Relaxed structures: Ag3Cu3Bi2

Biaxial strain was applied to Ag3Cu3Bi2 in the (001) plane. Positive strain is tensile. Indices refer to the conventional cell of the ordered crystal (Pmm2). The atoms and the rest of the lattice relaxed, so that the only stress is the imposed one.

Ag3Cu3Bi2 (Pmm2), relaxed in PBE (VASP):
{"group": "Pmm2", "cell": {"a": 4.462, "b": 5.807, "c": 5.922}, "sites": [["Ag", "1c", 0.5, 0, 0.7399], ["Ag", "2h", 0.5, 0.2554, 0.1411], ["Bi", "1a", 0, 0, 0.3811], ["Bi", "1d", 0.5, 0.5, 0.6326], ["Cu", "1b", 0, 0.5, 0.234], ["Cu", "2g", 0, 0.264, 0.8651]]}

Ag3Cu3Bi2 (Pmm2), -3% biaxial strain in the (001) plane, relaxed in PBE (VASP):
{"group": "Pmm2", "cell": {"a": 4.328, "b": 5.631, "c": 6.206}, "sites": [["Ag", "1c", 0.5, 0, 0.7446], ["Ag", "2h", 0.5, 0.2523, 0.1346], ["Bi", "1a", 0, 0, 0.3862], ["Bi", "1d", 0.5, 0.5, 0.6235], ["Cu", "1b", 0, 0.5, 0.2377], ["Cu", "2g", 0, 0.2674, 0.8694]]}

Ag3Cu3Bi2 (Pmm2), -1.5% biaxial strain in the (001) plane, relaxed in PBE (VASP):
{"group": "Pmm2", "cell": {"a": 4.395, "b": 5.718, "c": 6.066}, "sites": [["Ag", "1c", 0.5, 0, 0.7429], ["Ag", "2h", 0.5, 0.2537, 0.1381], ["Bi", "1a", 0, 0, 0.384], ["Bi", "1d", 0.5, 0.5, 0.6279], ["Cu", "1b", 0, 0.5, 0.2349], ["Cu", "2g", 0, 0.266, 0.867]]}

Ag3Cu3Bi2 (Pmm2), +1.5% biaxial strain in the (001) plane, relaxed in PBE (VASP):
{"group": "Pmm2", "cell": {"a": 4.529, "b": 5.892, "c": 5.749}, "sites": [["Ag", "1c", 0.5, 0, 0.7335], ["Ag", "2h", 0.5, 0.2575, 0.1438], ["Bi", "1a", 0, 0, 0.3746], ["Bi", "1d", 0.5, 0.5, 0.6388], ["Cu", "1b", 0, 0.5, 0.237], ["Cu", "2g", 0, 0.2599, 0.8642]]}

Ag3Cu3Bi2 (Pmm2), +3% biaxial strain in the (001) plane, relaxed in PBE (VASP):
{"group": "Pmm2", "cell": {"a": 4.596, "b": 5.98, "c": 5.607}, "sites": [["Ag", "1c", 0.5, 0, 0.7274], ["Ag", "2h", 0.5, 0.2592, 0.1465], ["Bi", "1a", 0, 0, 0.3681], ["Bi", "1d", 0.5, 0.5, 0.6445], ["Cu", "1b", 0, 0.5, 0.2378], ["Cu", "2g", 0, 0.2526, 0.8645]]}

Ag3Cu3Bi2 (Pmm2), +3% biaxial strain in the (001) plane, other dimensions held, relaxed in PBE (VASP):
{"group": "Pmm2", "cell": {"a": 4.596, "b": 5.98, "c": 5.924}, "sites": [["Ag", "1c", 0.5, 0, 0.7394], ["Ag", "2h", 0.5, 0.258, 0.1433], ["Bi", "1a", 0, 0, 0.3705], ["Bi", "1d", 0.5, 0.5, 0.6482], ["Cu", "1b", 0, 0.5, 0.2216], ["Cu", "2g", 0, 0.2578, 0.8668]]}
